Relaxed structures: KH8N3

One point defect at a time was put into KH8N3: H vacancy (site 1 of 4); K vacancy. The perfect cell has 48 atoms. Its lattice was held, and the atoms relaxed.

KH8N3 (C2221), relaxed in r2SCAN:
{"group": "C222_1", "cell": {"a": 6.852, "b": 9.832, "c": 6.592}, "sites": [["H", "8c", 0.0912, 0.4961, 0.8799], ["H", "8c", 0.1317, 0.3442, 0.4734], ["H", "8c", 0.2128, 0.2815, 0.9426], ["H", "8c", 0.2462, 0.1647, 0.7644], ["K", "4b", 0, 0.0606, 0.25], ["N", "4a", 0.1855, 0.5, 0], ["N", "8c", 0.2339, 0.1792, 0.9171]]}

KH8N3 (C2221), relaxed in PBEsol:
{"group": "C222_1", "cell": {"a": 6.875, "b": 9.62, "c": 6.545}, "sites": [["H", "8c", 0.0897, 0.4968, 0.3776], ["H", "8c", 0.1297, 0.3449, 0.9758], ["H", "8c", 0.2146, 0.2867, 0.4454], ["H", "8c", 0.2476, 0.1653, 0.2631], ["K", "4b", 0, 0.0602, 0.75], ["N", "4a", 0.1846, 0.5, 0.5], ["N", "8c", 0.235, 0.1802, 0.4188]]}

KH8N3 (C2221), relaxed in r2SCAN+D3(BJ):
{"group": "C222_1", "cell": {"a": 6.716, "b": 9.747, "c": 6.523}, "sites": [["H", "8c", 0.0831, 0.4963, 0.8787], ["H", "8c", 0.1299, 0.3428, 0.4719], ["H", "8c", 0.2098, 0.2831, 0.9401], ["H", "8c", 0.2463, 0.1652, 0.7602], ["K", "4b", 0, 0.0609, 0.25], ["N", "4a", 0.1792, 0.5, 0], ["N", "8c", 0.233, 0.18, 0.9144]]}

A neutral H vacancy (site 1 of 4) in KH8N3 (C2221), 48-atom cell, spin-polarized, relaxed in r2SCAN:
47
Lattice="-6.8519 0 0 -3.4259 -4.9161 6.5918 3.4259 4.9161 6.5918" pbc="T T T"
N -4.678 0.018 0.026
H -4.024 -0.029 0.812
K -6.838 -0.605 1.647
N -5.233 1.775 2.735
H -1.99 -2.136 2.879
H -4.294 1.602 3.09
N -2.109 0.013 3.323
H -4.351 -1.605 3.46
H -3.087 0.014 3.647
H -1.961 2.153 3.715
N -5.265 -1.787 3.869
H -5.143 -1.622 4.869
H -1.726 3.319 4.872
H -1.72 -1.556 5.019
K 0.048 0.616 4.974
H 1.76 3.284 5.032
H -4.01 0.037 5.825
N -1.612 -1.713 6.023
N 1.864 3.15 6.038
H -8.303 -2.719 6.178
H -4.845 2.146 6.216
H -2.527 -1.498 6.417
H 0.957 3.396 6.432
N -4.673 -0.016 6.603
H -5.964 -3.417 6.765
H -2.474 1.529 6.78
H -4.888 -2.206 7.042
H -1.425 2.779 6.994
N -5.054 -3.212 7.176
N -1.562 1.772 7.165
H -4.041 -0.062 7.407
H -5.176 -3.395 8.175
K -6.851 -0.6 8.246
H -1.658 1.633 8.171
H -8.588 -3.305 8.321
H -5.167 1.602 8.328
H -2.809 -0.008 9.109
N -5.271 1.77 9.329
H -1.99 -2.138 9.48
H -4.359 1.549 9.724
N -2.162 -0.005 9.902
H -4.331 -1.524 10.074
H -2.014 2.122 10.318
N -5.246 -1.753 10.459
H -2.809 0.01 10.695
K 0.004 0.598 11.553
H -4.04 0.052 12.411

A neutral H vacancy (site 1 of 4) in KH8N3 (C2221), 48-atom cell, spin-polarized, relaxed in PBEsol:
47
Lattice="-6.8747 0 0 -3.4373 -4.81 6.5454 3.4373 4.81 6.5454" pbc="T T T"
H -4.024 -0.002 0.791
K -6.839 -0.591 1.637
N -5.241 1.76 2.721
H -1.97 -2.036 2.905
H -4.288 1.585 3.071
N -2.093 0.01 3.298
H -4.317 -1.592 3.461
H -3.116 0.013 3.495
H -1.958 2.051 3.659
N -5.257 -1.766 3.843
H -1.734 3.233 4.841
H -5.16 -1.603 4.859
K 0.058 0.599 4.938
H -1.752 -1.468 4.971
H 1.774 3.182 4.995
H -4.012 0.003 5.79
N -1.632 -1.659 5.983
N 1.875 3.057 6.015
H -8.346 -2.683 6.121
H -4.868 2.034 6.206
H -2.553 -1.446 6.394
H 0.957 3.32 6.402
N -8.13 -4.787 6.549
N -4.688 -0.022 6.572
H -6.004 -3.364 6.714
H -2.482 1.492 6.717
H -1.435 2.78 6.911
H -4.919 -2.136 7.007
N -5.085 -3.159 7.135
N -1.562 1.756 7.1
H -4.059 -0.063 7.392
H -5.215 -3.363 8.144
H -1.66 1.629 8.119
H -8.609 -3.211 8.247
K -6.882 -0.579 8.187
H -5.18 1.588 8.274
H -2.839 0.019 9.032
N -5.286 1.745 9.289
H -1.989 -2.029 9.43
H -4.368 1.495 9.685
N -2.187 -0.002 9.833
H -4.35 -1.481 9.981
H -2.005 2.022 10.232
N -5.27 -1.731 10.37
H -2.837 -0.02 10.637
K -0.01 0.58 11.479
H -4.059 0.058 12.279

A neutral H vacancy (site 1 of 4) in KH8N3 (C2221), 48-atom cell, spin-polarized, relaxed in r2SCAN+D3(BJ):
47
Lattice="-6.7164 0 0 -3.3582 -4.8733 6.5232 3.3582 4.8733 6.5232" pbc="T T T"
N -4.537 0.015 0.039
H -3.889 -0.035 0.83
K -6.712 -0.606 1.631
N -5.142 1.763 2.684
H -1.992 -2.098 2.817
H -4.203 1.602 3.044
N -2.132 0.013 3.288
H -4.267 -1.607 3.429
H -3.102 0.015 3.627
H -1.956 2.12 3.709
N -5.179 -1.78 3.848
H -5.046 -1.608 4.846
H -1.681 -1.566 4.934
K 0.039 0.616 4.918
H 1.734 3.247 4.943
H -1.691 3.293 4.855
H -3.871 0.04 5.748
N -1.567 -1.715 5.938
N 1.839 3.114 5.949
H -8.109 -2.717 6.102
H -4.723 2.111 6.128
H -2.482 -1.505 6.334
H 0.93 3.351 6.342
N -4.534 -0.015 6.525
H -5.848 -3.37 6.716
H -2.434 1.53 6.727
H -1.371 2.77 6.941
H -4.762 -2.163 6.98
N -4.937 -3.166 7.125
N -1.52 1.764 7.112
H -3.905 -0.059 7.329
H -5.062 -3.341 8.124
H -1.618 1.625 8.118
H -8.423 -3.283 8.203
K -6.713 -0.601 8.158
H -5.07 1.594 8.206
H -2.809 0.008 9.006
N -5.184 1.767 9.205
H -1.979 -2.108 9.355
H -4.27 1.564 9.608
N -2.163 -0.005 9.798
H -4.242 -1.53 9.981
H -2.006 2.087 10.234
N -5.156 -1.744 10.377
H -2.809 -0.005 10.59
K 0.007 0.6 11.433
H -3.895 0.049 12.291

A neutral K vacancy in KH8N3 (C2221), 48-atom cell, spin-polarized, relaxed in r2SCAN (doubtful: the result may have an error that comes from the set-up or the analysis):
{"group": "C2", "cell": {"a": 14.858, "b": 9.832, "c": 6.852, "beta": 117.46}, "sites": [["H", "4c", 0.0069, 0.2824, 0.8101], ["H", "4c", 0.0197, 0.8223, 0.2499], ["H", "4c", 0.0572, 0.641, 0.9688], ["H", "4c", 0.0695, 0.1166, 0.446], ["H", "4c", 0.0838, 0.4158, 0.8799], ["H", "4c", 0.0884, 0.297, 0.7162], ["H", "4c", 0.1157, 0.4602, 0.2663], ["H", "4c", 0.116, 0.9134, 0.4108], ["H", "4c", 0.1301, 0.7867, 0.2752], ["H", "4c", 0.1454, 0.9505, 0.7735], ["H", "4c", 0.1568, 0.8255, 0.9423], ["H", "4c", 0.1628, 0.346, 0.461], ["H", "4c", 0.1729, 0.1439, 0.6631], ["H", "4c", 0.1746, 0.6086, 0.1067], ["H", "4c", 0.2305, 0.4796, 0.4566], ["H", "4c", 0.2461, 0.4227, 0.0157], ["K", "2b", 0, 0.5908, 0.5], ["K", "4c", 0.2338, 0.1599, 0.2174], ["N", "4c", 0.079, 0.3122, 0.8525], ["N", "4c", 0.0939, 0.815, 0.3637], ["N", "4c", 0.1196, 0.6202, 0.9479], ["N", "4c", 0.1455, 0.1295, 0.4977], ["N", "4c", 0.1602, 0.4487, 0.4309], ["N", "4c", 0.1781, 0.9244, 0.9353]]}

A neutral K vacancy in KH8N3 (C2221), 48-atom cell, spin-polarized, relaxed in PBEsol (doubtful: the result may have an error that comes from the set-up or the analysis):
{"group": "C2", "cell": {"a": 14.786, "b": 9.62, "c": 6.875, "beta": 117.71}, "sites": [["H", "4c", 0.0019, 0.8607, 0.1929], ["H", "4c", 0.0087, 0.2914, 0.7757], ["H", "4c", 0.056, 0.6377, 0.9565], ["H", "4c", 0.0656, 0.1189, 0.4292], ["H", "4c", 0.0924, 0.4236, 0.8691], ["H", "4c", 0.0955, 0.3075, 0.6926], ["H", "4c", 0.109, 0.9304, 0.3754], ["H", "4c", 0.111, 0.7946, 0.2286], ["H", "4c", 0.1154, 0.4698, 0.2722], ["H", "4c", 0.1401, 0.9169, 0.7154], ["H", "4c", 0.1541, 0.7992, 0.9076], ["H", "4c", 0.1635, 0.3433, 0.4538], ["H", "4c", 0.1727, 0.1391, 0.6442], ["H", "4c", 0.1744, 0.6042, 0.1174], ["H", "4c", 0.2336, 0.4838, 0.462], ["H", "4c", 0.2493, 0.9059, 0.9408], ["K", "2b", 0, 0.6147, 0.5], ["K", "4c", 0.2131, 0.1307, 0.169], ["N", "4c", 0.0742, 0.835, 0.3115], ["N", "4c", 0.084, 0.317, 0.8288], ["N", "4c", 0.1235, 0.6147, 0.9529], ["N", "4c", 0.1423, 0.1319, 0.4758], ["N", "4c", 0.1619, 0.4514, 0.4366], ["N", "4c", 0.1714, 0.902, 0.8824]]}

A neutral K vacancy in KH8N3 (C2221), 48-atom cell, spin-polarized, relaxed in r2SCAN+D3(BJ) (doubtful: the result may have an error that comes from the set-up or the analysis):
{"group": "C2", "cell": {"a": 14.674, "b": 9.747, "c": 6.716, "beta": 117.24}, "sites": [["H", "4c", 0.0032, 0.2843, 0.8129], ["H", "4c", 0.016, 0.8225, 0.2442], ["H", "4c", 0.0586, 0.6401, 0.9768], ["H", "4c", 0.0641, 0.1175, 0.4408], ["H", "4c", 0.083, 0.417, 0.885], ["H", "4c", 0.0852, 0.2974, 0.7148], ["H", "4c", 0.1118, 0.9163, 0.4088], ["H", "4c", 0.1186, 0.4578, 0.2672], ["H", "4c", 0.1281, 0.7914, 0.2682], ["H", "4c", 0.1446, 0.9486, 0.7748], ["H", "4c", 0.1586, 0.8232, 0.9496], ["H", "4c", 0.1635, 0.3434, 0.4675], ["H", "4c", 0.1664, 0.1405, 0.6682], ["H", "4c", 0.1775, 0.6101, 0.1177], ["H", "4c", 0.2342, 0.4756, 0.4623], ["H", "4c", 0.2453, 0.4258, 0.0097], ["K", "2b", 0, 0.5897, 0.5], ["K", "4c", 0.2339, 0.1629, 0.2212], ["N", "4c", 0.0763, 0.3128, 0.8548], ["N", "4c", 0.0911, 0.8166, 0.3597], ["N", "4c", 0.122, 0.6195, 0.9558], ["N", "4c", 0.1416, 0.1289, 0.5001], ["N", "4c", 0.1625, 0.4467, 0.4352], ["N", "4c", 0.1779, 0.9238, 0.9402]]}
